Relaxed structures: B6N3P2As

One point defect at a time was put into B6N3P2As: N vacancy (site 2 of 3); N vacancy (site 3 of 3). The perfect cell has 48 atoms. Its lattice was held, and the atoms relaxed.

A neutral N vacancy (site 2 of 3) in B6N3P2As (P3m1), 48-atom cell, relaxed in r2SCAN (doubtful: the cell, or its vacuum, may be too small for this result):
{"group": "P3m1", "cell": {"a": 5.896, "c": 14.489}, "sites": [["As", "1b", "1/3", "2/3", 0.617], ["As", "3d", 0.3387, 0.1694, 0.62], ["B", "1a", 0, 0, 0.328], ["B", "1a", 0, 0, 0.8631], ["B", "1b", "1/3", "2/3", 0.0072], ["B", "1b", "1/3", "2/3", 0.4749], ["B", "1c", "2/3", "1/3", 0.1464], ["B", "1c", "2/3", "1/3", 0.6855], ["B", "3d", 0.0015, 0.5007, 0.8643], ["B", "3d", 0.1672, 0.3344, 0.677], ["B", "3d", 0.1689, 0.3377, 0.148], ["B", "3d", 0.3324, 0.1662, 0.0076], ["B", "3d", 0.4606, 0.2303, 0.4854], ["B", "3d", 0.5001, 0.0002, 0.3326], ["N", "1a", 0, 0, 0.9715], ["N", "1b", "1/3", "2/3", 0.1118], ["N", "3d", 0.0021, 0.5011, 0.9719], ["N", "3d", 0.0021, 0.5011, 0.4407], ["N", "3d", 0.3345, 0.1673, 0.1126], ["P", "1c", "2/3", "1/3", 0.2806], ["P", "1c", "2/3", "1/3", 0.8137], ["P", "3d", 0.1651, 0.3302, 0.2827], ["P", "3d", 0.1668, 0.3336, 0.8095]]}

A neutral N vacancy (site 2 of 3) in B6N3P2As (P3m1), 48-atom cell, relaxed in PBEsol (doubtful: the cell, or its vacuum, may be too small for this result):
{"group": "P3m1", "cell": {"a": 5.856, "c": 14.503}, "sites": [["As", "1b", "1/3", "2/3", 0.6159], ["As", "3d", 0.3387, 0.1694, 0.6191], ["B", "1a", 0, 0, 0.331], ["B", "1a", 0, 0, 0.864], ["B", "1b", "1/3", "2/3", 0.0072], ["B", "1b", "1/3", "2/3", 0.4735], ["B", "1c", "2/3", "1/3", 0.1461], ["B", "1c", "2/3", "1/3", 0.6858], ["B", "3d", 0.0003, 0.5001, 0.3331], ["B", "3d", 0.0017, 0.5008, 0.8651], ["B", "3d", 0.1673, 0.3346, 0.6776], ["B", "3d", 0.1684, 0.3367, 0.1474], ["B", "3d", 0.3326, 0.1663, 0.0074], ["B", "3d", 0.4585, 0.2292, 0.4845], ["N", "1a", 0, 0, 0.9719], ["N", "1b", "1/3", "2/3", 0.1122], ["N", "3d", 0.0019, 0.5009, 0.9724], ["N", "3d", 0.0044, 0.5022, 0.4405], ["N", "3d", 0.3341, 0.1671, 0.1128], ["P", "1c", "2/3", "1/3", 0.2804], ["P", "1c", "2/3", "1/3", 0.8138], ["P", "3d", 0.1648, 0.3295, 0.2822], ["P", "3d", 0.1668, 0.3336, 0.8095]]}

A neutral N vacancy (site 3 of 3) in B6N3P2As (P3m1), 48-atom cell, relaxed in r2SCAN (doubtful: the result may have an error that comes from the set-up or the analysis):
{"group": "P3m1", "cell": {"a": 5.896, "c": 14.489}, "sites": [["As", "1a", 0, 0, 0.6188], ["As", "3d", 0.0016, 0.5008, 0.6201], ["B", "1a", 0, 0, 0.0019], ["B", "1a", 0, 0, 0.4761], ["B", "1b", "1/3", "2/3", 0.1461], ["B", "1b", "1/3", "2/3", 0.6794], ["B", "1c", "2/3", "1/3", 0.3429], ["B", "1c", "2/3", "1/3", 0.8624], ["B", "3d", 0.001, 0.5005, 0.4782], ["B", "3d", 0.1664, 0.3328, 0.8627], ["B", "3d", 0.1669, 0.3337, 0.3319], ["B", "3d", 0.3329, 0.1664, 0.6778], ["B", "3d", 0.4584, 0.2292, 0.1559], ["B", "3d", 0.5006, 0.0012, 0.006], ["N", "1c", "2/3", "1/3", 0.4487], ["N", "1c", "2/3", "1/3", 0.9711], ["N", "3d", 0.0012, 0.5006, 0.1105], ["N", "3d", 0.1661, 0.3323, 0.9716], ["N", "3d", 0.1665, 0.3329, 0.4424], ["P", "1b", "1/3", "2/3", 0.2802], ["P", "1b", "1/3", "2/3", 0.8108], ["P", "3d", 0.3333, 0.1666, 0.8097], ["P", "3d", 0.3398, 0.1699, 0.2826]]}

A neutral N vacancy (site 3 of 3) in B6N3P2As (P3m1), 48-atom cell, relaxed in PBEsol (doubtful: the result may have an error that comes from the set-up or the analysis):
{"group": "P3m1", "cell": {"a": 5.856, "c": 14.503}, "sites": [["As", "1a", 0, 0, 0.6177], ["As", "3d", 0.0016, 0.5008, 0.6191], ["B", "1a", 0, 0, 0.002], ["B", "1a", 0, 0, 0.4748], ["B", "1b", "1/3", "2/3", 0.1453], ["B", "1b", "1/3", "2/3", 0.6803], ["B", "1c", "2/3", "1/3", 0.3429], ["B", "1c", "2/3", "1/3", 0.8639], ["B", "3d", 0.001, 0.5005, 0.4769], ["B", "3d", 0.1664, 0.3328, 0.8643], ["B", "3d", 0.1669, 0.3337, 0.3323], ["B", "3d", 0.3328, 0.1664, 0.6788], ["B", "3d", 0.4565, 0.2282, 0.1552], ["B", "3d", 0.5001, 0.0002, 0.0061], ["N", "1c", "2/3", "1/3", 0.4486], ["N", "1c", "2/3", "1/3", 0.9719], ["N", "3d", 0.0032, 0.5016, 0.1107], ["N", "3d", 0.1662, 0.3324, 0.9722], ["N", "3d", 0.1665, 0.3329, 0.4422], ["P", "1b", "1/3", "2/3", 0.2796], ["P", "1b", "1/3", "2/3", 0.811], ["P", "3d", 0.3332, 0.1666, 0.81], ["P", "3d", 0.3398, 0.1699, 0.2819]]}
